Relaxed structures: Mo4SSeTe6

In Mo4SSeTe6, every Mo atom was replaced by Zr, Sn or Pt. Each began in the structure of Mo4SSeTe6, and the atoms and the lattice relaxed within its symmetry.

Sn4SSeTe6 (Pm), held on the lattice of Mo4SSeTe6, relaxed in rev-vdW-DF2 (VASP):
{"group": "Pm", "cell": {"a": 5.978, "b": 3.457, "c": 13.865, "beta": 90.03}, "sites": [["S", "1a", 0.6378, 0, 0.8771], ["Se", "1b", 0.8106, 0.5, 0.4305], ["Sn", "1a", 0.3103, 0, 0.7491], ["Sn", "1a", 0.7057, 0, 0.2826], ["Sn", "1b", 0.1136, 0.5, 0.2295], ["Sn", "1b", 0.8461, 0.5, 0.7702], ["Te", "1a", 0.2983, 0, 0.3963], ["Te", "1a", 0.4103, 0, 0.1106], ["Te", "1a", 0.6593, 0, 0.599], ["Te", "1b", 0.1717, 0.5, 0.5698], ["Te", "1b", 0.2055, 0.5, 0.9342], ["Te", "1b", 0.8306, 0.5, 0.0511]]}
